Relaxed structures: CoPtCu5

Films of CoPtCu5 with (010) faces were cut to different thicknesses. Each has the bulk's composition, and bare surfaces. Indices refer to the conventional cell of the ordered crystal (Cm). The in-plane lattice was held at the bulk's, and all atoms relaxed.

The (010) surface of CoPtCu5 (Cm), 3.9 Å film, spin-polarized, relaxed in PBEsol:
21
Lattice="10.4556 0.0001 0 -1.3511 6.0791 0 0 0 15.6109" pbc="T T F"
Cu 6.487 1.309 6.54
Pt 8.847 3.779 6.497
Cu 2.103 0.491 6.611
Cu 4.585 3.184 6.58
Cu 2.688 4.821 6.582
Cu 6.898 5.541 6.555
Co 0.256 2.155 6.747
Pt 4.327 0.948 7.805
Cu 8.534 1.564 7.805
Cu 2.436 2.698 7.805
Cu 6.674 3.427 7.805
Cu 0.565 4.402 7.805
Co 4.81 5.278 7.805
Cu 9.074 5.992 7.805
Co 0.256 2.155 8.863
Cu 2.103 0.491 9
Cu 4.585 3.184 9.031
Cu 2.688 4.821 9.029
Cu 6.487 1.309 9.071
Pt 8.847 3.779 9.114
Cu 6.898 5.541 9.056

The (010) surface of CoPtCu5 (Cm), 5.2 Å film, spin-polarized, relaxed in PBEsol:
28
Lattice="10.4556 0.0001 0 -1.3511 6.0791 0 0 0 16.9164" pbc="T T F"
Cu 2.086 0.453 6.547
Cu 2.7 4.738 6.536
Cu 6.55 1.396 6.621
Pt 8.785 3.775 6.562
Cu 4.629 3.169 6.66
Cu 6.905 5.599 6.65
Co 0.225 2.14 6.825
Pt 4.332 0.869 7.61
Cu 2.414 2.631 7.677
Cu 0.544 4.383 7.703
Cu 9.079 6.025 7.738
Cu 8.547 1.633 7.884
Cu 6.669 3.51 7.902
Co 4.82 5.272 7.863
Cu 2.117 0.471 9.014
Cu 2.644 4.673 9.032
Co 0.268 2.232 9.054
Cu 6.447 1.344 9.213
Cu 4.526 2.985 9.179
Cu 6.966 5.671 9.239
Pt 8.885 3.908 9.306
Co 4.777 5.18 10.091
Cu 0.077 0.129 10.256
Cu 2.352 2.56 10.266
Cu 0.646 4.436 10.296
Pt 4.233 0.736 10.355
Cu 8.603 1.698 10.38
Cu 6.638 3.492 10.369

The (010) surface of CoPtCu5 (Cm), 6.5 Å film, spin-polarized, relaxed in PBEsol:
35
Lattice="10.4556 0.0001 0 -1.3511 6.0791 0 0 0 18.2218" pbc="T T F"
Pt 8.863 3.843 6.519
Cu 2.076 0.469 6.622
Cu 6.493 1.295 6.585
Cu 4.583 3.149 6.631
Cu 2.703 4.748 6.6
Cu 6.895 5.576 6.608
Co 0.27 2.174 6.829
Pt 4.302 0.885 7.695
Cu 8.551 1.626 7.784
Cu 2.415 2.655 7.798
Cu 6.666 3.456 7.796
Cu 0.589 4.395 7.796
Cu 9.084 6.067 7.792
Co 4.81 5.237 7.894
Cu 2.115 0.489 9.111
Cu 6.453 1.321 9.111
Co 0.266 2.162 9.111
Cu 4.561 3.081 9.111
Pt 8.852 3.851 9.111
Cu 2.661 4.773 9.111
Cu 6.925 5.637 9.111
Co 4.81 5.237 10.327
Cu 8.551 1.626 10.437
Cu 2.415 2.655 10.424
Cu 6.666 3.456 10.426
Cu 0.589 4.395 10.426
Cu 9.084 6.067 10.43
Pt 4.302 0.885 10.527
Co 0.27 2.174 11.392
Cu 2.076 0.469 11.6
Cu 6.493 1.295 11.637
Cu 4.583 3.149 11.591
Cu 2.703 4.748 11.622
Cu 6.895 5.576 11.614
Pt 8.863 3.843 11.703
